Triclinic Hf2CoNiSi2Ge2 from first principles

Hf2CoNiSi2Ge2 was built from Ti2CoNiSi4 (Pm; itself made from NiSi by substitution) by replacing Ti by Hf, then replacing 50% of the Si by Ge in an ordered pattern, then rearranging the Si and Ge atoms into a pattern of space group P1.

r2SCAN: meta-GGA DFT (our DFT code), gave the structure
HSE06: hybrid DFT (our DFT code), at the r2SCAN geometry
PBEsol: plane-wave DFT (our DFT code), relaxed for itself

Computing times, on virtual CPUs of a shared AMD EPYC server
Method | k-points | One run
r2SCAN (our DFT code) | 6×6×6 | 1.9 min on 6 CPUs
r2SCAN (VASP) | 6×6×6 | not given
PBEsol (our DFT code) | 6×6×6 | 6.7 min on 2 CPUs
r2SCAN (our DFT code, second run) | 6×6×6 | 2.8 min on 2 CPUs
HSE06 (our DFT code) | 6×6×6 | 3.6 min on 16 CPUs
One run is the wall time to compute the 16-atom cell from scratch, at fixed geometry with those k-points, plus any analysis of its bands, orbitals and charges, which differs between methods.

The properties listed below are for a state with no moment on Co or Ni. HSE06 tends to make a metal's bands too wide and its moments too large, so a GGA is often nearer to measurement. The density of states is a broadened average over interpolated bands, and can be 20% or more from the value at the Fermi level itself.

Triclinic, P1 (No. 1), with a = 6.297 Å, b = 6.497 Å, c = 6.580 Å, α = 72.4°, β = 69.8°, γ = 69.9°
Si (0.881, 0.386, 0.890), (0.136, 0.355, 0.350), (0.245, 0.929, 0.441), (0.249, 0.437, 0.927)
Ge (0.899, 0.853, 0.353), (0.118, 0.883, 0.886), (0.745, 0.827, 0.806), (0.742, 0.310, 0.330)
Hf (0.582, 0.109, 0.108), (0.585, 0.605, 0.608), (0.411, 0.645, 0.149), (0.395, 0.156, 0.649)
Co (0.116, 0.117, 0.120), (0.111, 0.590, 0.593)
Ni (0.887, 0.631, 0.130), (0.897, 0.166, 0.658)

Formation energy (eV/atom): r2SCAN gives −0.446, PBEsol gives −0.571
Volume per atom (Å³): r2SCAN gives 14.51, PBEsol gives 14.34
Density of states within 0.4 eV of E_F (states/eV per atom): r2SCAN gives 0.35, HSE06 gives 0.27, PBEsol gives 0.38

It has no band gap in r2SCAN, and the states at the Fermi level are mainly Hf d and Co d. It has none in HSE06 either.

At 0 K, the machine-learned potential PET-OMat-S finds no imaginary vibration at the zone centre. In r2SCAN another ordering, of space group P1, lies 7 meV/atom lower.